Computed properties of NbAgSi2 (P4/nmm)

NbAgSi2 was modelled from ZrAuSi2 (P4/nmm; itself made from ZrCuSi2 by substitution) by replacing Au by Ag, then replacing Zr by Nb.

Method
We optimised the atoms and lattice with plane-wave PBEsol in VASP, keeping the symmetry. For comparison we relaxed it with the machine-learned potential PET-OMAD-S.

Computing times, on virtual CPUs of a shared server
Method | k-points | One run
PBEsol (VASP) | 10×10×4 | 2.1 min on 1 CPU
PET-OMAD-S | n/a | under 1 s on 1 CPU
One run is the wall time to compute the 8-atom cell from scratch, at fixed geometry with those k-points, plus any analysis of its bands, orbitals and charges, which differs between methods.

A machine-learned potential finds that this structure, once disturbed, distorts and gains at least 16 meV per atom. The density of states is a broadened average over interpolated bands, and can be 20% or more from the value at the Fermi level itself.

Structure
The crystal is tetragonal (P4/nmm). Its primitive cell in POSCAR format:
NbAgSi2
1.0
2.5852 0 2.5852
2.5852 0 -2.5852
0 9.1198 0
Si Nb Ag
4 2 2
Direct
0 0.5 0.2109
0.5 0 0.7891
0.5 0.5 0.5
0 0 0.5
0.5 0 0.2871
0 0.5 0.7129
0 0 0
0.5 0.5 0

Properties
Method | Formation energy (eV/atom) | Volume per atom (Å³) | Bulk modulus (GPa) | Density of states at E_F (states/eV per atom)
PBEsol | −0.327 | 15.24 | n/a | 0.22
PET-OMAD-S | −0.314 | 15.29 | 150 | n/a

It has no band gap in PBEsol, and the states at the Fermi level are mainly Nb d.

Stability
At 0 K, PET-OMAD-S finds it unstable, with imaginary vibration in a supercell of 32 atoms (down to 29i cm⁻¹).